Relaxed structures: Sn2PtS3Se3

Hydrostatic pressure was applied to Sn2PtS3Se3. The atoms and the lattice relaxed at each pressure.

Sn2PtS3Se3 (Cm), relaxed in vdW-DF2 (VASP):
{"group": "Cm", "cell": {"a": 20.081, "b": 3.87, "c": 6.034, "beta": 90.14}, "sites": [["Pt", "2a", 0.3331, 0, 0.0046], ["S", "2a", 0.115, 0, 0.2436], ["S", "2a", 0.2833, 0.5, 0.2132], ["S", "2a", 0.3822, 0.5, 0.7968], ["Se", "2a", 0.0514, 0.5, 0.7308], ["Se", "2a", 0.2321, 0, 0.7294], ["Se", "2a", 0.4357, 0, 0.2772], ["Sn", "2a", 0.1684, 0.5, 0.9872], ["Sn", "2a", 0.4987, 0.5, 0.0172]]}

Sn2PtS3Se3 (Cm), relaxed in LDA (SIESTA) (doubtful: it relaxed to a cell whose proportions differ from the given one's by over 8%):
{"group": "Cm", "cell": {"a": 19.235, "b": 3.711, "c": 5.442, "beta": 90.16}, "sites": [["Pt", "2a", 0.1668, 0.5, 0.9968], ["S", "2a", 0.1182, 0, 0.2177], ["S", "2a", 0.2156, 0, 0.7737], ["S", "2a", 0.3847, 0.5, 0.736], ["Se", "2a", 0.0655, 0.5, 0.699], ["Se", "2a", 0.2679, 0.5, 0.2957], ["Se", "2a", 0.4486, 0, 0.2875], ["Sn", "2a", 0.0017, 0, 0.9785], ["Sn", "2a", 0.331, 0, 0.0152]]}

Sn2PtS3Se3 (Cm), at 1 GPa, relaxed in r2SCAN+rVV10 (our DFT code):
{"group": "Cm", "cell": {"a": 19.071, "b": 3.694, "c": 5.736, "beta": 90.03}, "sites": [["Pt", "2a", 0.3332, 0, 0.9962], ["S", "2a", 0.1149, 0, 0.7507], ["S", "2a", 0.2828, 0.5, 0.7833], ["S", "2a", 0.3831, 0.5, 0.208], ["Se", "2a", 0.0516, 0.5, 0.2725], ["Se", "2a", 0.2319, 0, 0.2759], ["Se", "2a", 0.4354, 0, 0.7183], ["Sn", "2a", 0.168, 0.5, 0.0145], ["Sn", "2a", 0.4991, 0.5, 0.9806]]}

Sn2PtS3Se3 (Cm), at 1 GPa, relaxed in rVV10 (our DFT code):
{"group": "Cm", "cell": {"a": 19.6, "b": 3.781, "c": 5.59, "beta": 90.24}, "sites": [["Pt", "2a", 0.3331, 0, 0.0036], ["S", "2a", 0.1154, 0, 0.2594], ["S", "2a", 0.2836, 0.5, 0.2249], ["S", "2a", 0.3823, 0.5, 0.7841], ["Se", "2a", 0.0513, 0.5, 0.7168], ["Se", "2a", 0.2319, 0, 0.711], ["Se", "2a", 0.435, 0, 0.2947], ["Sn", "2a", 0.1685, 0.5, 0.9848], ["Sn", "2a", 0.4988, 0.5, 0.0207]]}

Sn2PtS3Se3 (Cm), at 1 GPa, relaxed in vdW-DF2 (VASP):
{"group": "Cm", "cell": {"a": 20.022, "b": 3.858, "c": 5.844, "beta": 90.15}, "sites": [["Pt", "2a", 0.3331, 0, 0.0041], ["S", "2a", 0.1152, 0, 0.2509], ["S", "2a", 0.2833, 0.5, 0.2196], ["S", "2a", 0.3823, 0.5, 0.7899], ["Se", "2a", 0.0515, 0.5, 0.7243], ["Se", "2a", 0.232, 0, 0.7204], ["Se", "2a", 0.4355, 0, 0.2858], ["Sn", "2a", 0.1686, 0.5, 0.9865], ["Sn", "2a", 0.4987, 0.5, 0.0185]]}

Sn2PtS3Se3 (Cm), at 1 GPa, relaxed in LDA (SIESTA) (doubtful: it relaxed to a cell whose proportions differ from the given one's by over 8%):
{"group": "Cm", "cell": {"a": 19.217, "b": 3.706, "c": 5.33, "beta": 90.12}, "sites": [["Pt", "2a", 0.1669, 0.5, 0.9973], ["S", "2a", 0.1182, 0, 0.2227], ["S", "2a", 0.2155, 0, 0.7691], ["S", "2a", 0.3847, 0.5, 0.7311], ["Se", "2a", 0.0658, 0.5, 0.6934], ["Se", "2a", 0.268, 0.5, 0.3017], ["Se", "2a", 0.4484, 0, 0.2916], ["Sn", "2a", 0.0018, 0, 0.978], ["Sn", "2a", 0.3308, 0, 0.015]]}

Sn2PtS3Se3 (Cm), at 2 GPa, relaxed in r2SCAN+rVV10 (our DFT code):
{"group": "Cm", "cell": {"a": 19.032, "b": 3.687, "c": 5.617, "beta": 90.01}, "sites": [["Pt", "2a", 0.3332, 0, 0.9965], ["S", "2a", 0.1151, 0, 0.746], ["S", "2a", 0.2829, 0.5, 0.7791], ["S", "2a", 0.3832, 0.5, 0.2125], ["Se", "2a", 0.0515, 0.5, 0.2767], ["Se", "2a", 0.2318, 0, 0.2822], ["Se", "2a", 0.4351, 0, 0.7124], ["Sn", "2a", 0.1682, 0.5, 0.0152], ["Sn", "2a", 0.499, 0.5, 0.9794]]}

Sn2PtS3Se3 (Cm), at 2 GPa, relaxed in rVV10 (our DFT code):
{"group": "Cm", "cell": {"a": 19.565, "b": 3.773, "c": 5.485, "beta": 90.22}, "sites": [["Pt", "2a", 0.3331, 0, 0.0033], ["S", "2a", 0.1154, 0, 0.2638], ["S", "2a", 0.2836, 0.5, 0.229], ["S", "2a", 0.3823, 0.5, 0.7796], ["Se", "2a", 0.0514, 0.5, 0.713], ["Se", "2a", 0.2318, 0, 0.7057], ["Se", "2a", 0.4349, 0, 0.2997], ["Sn", "2a", 0.1686, 0.5, 0.9848], ["Sn", "2a", 0.4987, 0.5, 0.0212]]}

Sn2PtS3Se3 (Cm), at 2 GPa, relaxed in vdW-DF2 (VASP):
{"group": "Cm", "cell": {"a": 19.967, "b": 3.847, "c": 5.711, "beta": 90.14}, "sites": [["Pt", "2a", 0.3331, 0, 0.0038], ["S", "2a", 0.1153, 0, 0.2561], ["S", "2a", 0.2834, 0.5, 0.2243], ["S", "2a", 0.3823, 0.5, 0.7848], ["Se", "2a", 0.0516, 0.5, 0.7197], ["Se", "2a", 0.2319, 0, 0.7141], ["Se", "2a", 0.4353, 0, 0.2918], ["Sn", "2a", 0.1687, 0.5, 0.9863], ["Sn", "2a", 0.4986, 0.5, 0.0192]]}

Sn2PtS3Se3 (Cm), at 2 GPa, relaxed in LDA (SIESTA) (doubtful: it relaxed to a cell whose proportions differ from the given one's by over 8%):
{"group": "Cm", "cell": {"a": 19.205, "b": 3.703, "c": 5.235, "beta": 90.08}, "sites": [["Pt", "2a", 0.3331, 0, 0.0024], ["S", "2a", 0.1153, 0, 0.273], ["S", "2a", 0.2847, 0.5, 0.2347], ["S", "2a", 0.3817, 0.5, 0.773], ["Se", "2a", 0.0518, 0.5, 0.705], ["Se", "2a", 0.232, 0, 0.6932], ["Se", "2a", 0.434, 0, 0.3111], ["Sn", "2a", 0.1694, 0.5, 0.9852], ["Sn", "2a", 0.498, 0.5, 0.0224]]}

Sn2PtS3Se3 (Cm), at 3 GPa, relaxed in r2SCAN+rVV10 (our DFT code):
{"group": "Cm", "cell": {"a": 18.997, "b": 3.68, "c": 5.522, "beta": 90.0}, "sites": [["Pt", "2a", 0.3332, 0, 0.0032], ["S", "2a", 0.1152, 0, 0.2577], ["S", "2a", 0.2829, 0.5, 0.2245], ["S", "2a", 0.3831, 0.5, 0.7837], ["Se", "2a", 0.0515, 0.5, 0.7199], ["Se", "2a", 0.2318, 0, 0.7129], ["Se", "2a", 0.435, 0, 0.2923], ["Sn", "2a", 0.1683, 0.5, 0.9844], ["Sn", "2a", 0.499, 0.5, 0.0214]]}

Sn2PtS3Se3 (Cm), at 3 GPa, relaxed in rVV10 (our DFT code):
{"group": "Cm", "cell": {"a": 19.531, "b": 3.766, "c": 5.399, "beta": 90.21}, "sites": [["Pt", "2a", 0.3331, 0, 0.003], ["S", "2a", 0.1155, 0, 0.2673], ["S", "2a", 0.2837, 0.5, 0.2324], ["S", "2a", 0.3823, 0.5, 0.7759], ["Se", "2a", 0.0516, 0.5, 0.7099], ["Se", "2a", 0.2318, 0, 0.7015], ["Se", "2a", 0.4347, 0, 0.3036], ["Sn", "2a", 0.1687, 0.5, 0.9849], ["Sn", "2a", 0.4986, 0.5, 0.0215]]}

Sn2PtS3Se3 (Cm), at 3 GPa, relaxed in vdW-DF2 (VASP):
{"group": "Cm", "cell": {"a": 19.917, "b": 3.837, "c": 5.608, "beta": 90.14}, "sites": [["Pt", "2a", 0.3331, 0, 0.0034], ["S", "2a", 0.1153, 0, 0.2603], ["S", "2a", 0.2834, 0.5, 0.228], ["S", "2a", 0.3823, 0.5, 0.7806], ["Se", "2a", 0.0517, 0.5, 0.7161], ["Se", "2a", 0.2317, 0, 0.7091], ["Se", "2a", 0.4351, 0, 0.2964], ["Sn", "2a", 0.1688, 0.5, 0.9862], ["Sn", "2a", 0.4985, 0.5, 0.0198]]}

Sn2PtS3Se3 (Cm), at 3 GPa, relaxed in LDA (SIESTA) (doubtful: it relaxed to a cell whose proportions differ from the given one's by over 8%):
{"group": "Cm", "cell": {"a": 19.197, "b": 3.701, "c": 5.153, "beta": 90.01}, "sites": [["Pt", "2a", 0.1669, 0.5, 0.998], ["S", "2a", 0.1184, 0, 0.2308], ["S", "2a", 0.2153, 0, 0.762], ["S", "2a", 0.3846, 0.5, 0.7234], ["Se", "2a", 0.0663, 0.5, 0.6851], ["Se", "2a", 0.268, 0.5, 0.3112], ["Se", "2a", 0.448, 0, 0.2978], ["Sn", "2a", 0.0021, 0, 0.9773], ["Sn", "2a", 0.3305, 0, 0.0144]]}
